Relaxed structures: CdGa2Bi2

In CdGa2Bi2, every Bi atom was replaced by As, Sb or Pb. Each began in the structure of CdGa2Bi2, and the atoms and the lattice relaxed within its symmetry.

CdGa2Bi2 (Cmmm), unstable to distortion according to a learned potential, relaxed in r2SCAN+D3(BJ):
{"group": "Cmmm", "cell": {"a": 3.391, "b": 24.924, "c": 3.091}, "sites": [["Bi", "4i", 0, 0.1858, 0], ["Cd", "2a", 0, 0, 0], ["Ga", "4i", 0, 0.4111, 0]]}

CdGa2Bi2 (Cmmm), unstable to distortion according to a learned potential, relaxed in PBE+D3(BJ):
{"group": "Cmmm", "cell": {"a": 3.361, "b": 25.282, "c": 3.078}, "sites": [["Bi", "4i", 0, 0.1892, 0], ["Cd", "2a", 0, 0, 0], ["Ga", "4i", 0, 0.41, 0]]}

CdGa2As2 (Cmmm), unstable to distortion according to a learned potential, relaxed in PBE+D3(BJ):
{"group": "Cmmm", "cell": {"a": 3.798, "b": 19.897, "c": 2.708}, "sites": [["As", "4i", 0, 0.202, 0], ["Cd", "2a", 0, 0, 0], ["Ga", "4i", 0, 0.3913, 0]]}

CdGa2Sb2 (Cmmm), unstable to distortion according to a learned potential, relaxed in PBE+D3(BJ):
{"group": "Cmmm", "cell": {"a": 3.195, "b": 25.301, "c": 2.947}, "sites": [["Cd", "2a", 0, 0, 0], ["Ga", "4i", 0, 0.4059, 0], ["Sb", "4i", 0, 0.1924, 0]]}

CdGa2Pb2 (Cmmm), unstable to distortion according to a learned potential, relaxed in PBE+D3(BJ):
{"group": "Cmmm", "cell": {"a": 3.239, "b": 25.763, "c": 3.072}, "sites": [["Cd", "2a", 0, 0, 0], ["Ga", "4i", 0, 0.4096, 0], ["Pb", "4i", 0, 0.1907, 0]]}

CdGa2Sb2 (Cmmm), held on the lattice of CdGa2Bi2, relaxed in r2SCAN+D3(BJ):
{"group": "Cmmm", "cell": {"a": 3.391, "b": 24.921, "c": 3.091}, "sites": [["Cd", "2a", 0, 0, 0], ["Ga", "4i", 0, 0.4087, 0], ["Sb", "4i", 0, 0.1827, 0]]}

CdGa2Sb2 (Cmmm), held on the lattice of CdGa2Bi2, relaxed in PBE+D3(BJ):
{"group": "Cmmm", "cell": {"a": 3.361, "b": 25.282, "c": 3.079}, "sites": [["Cd", "2a", 0, 0, 0], ["Ga", "4i", 0, 0.4053, 0], ["Sb", "4i", 0, 0.1913, 0]]}
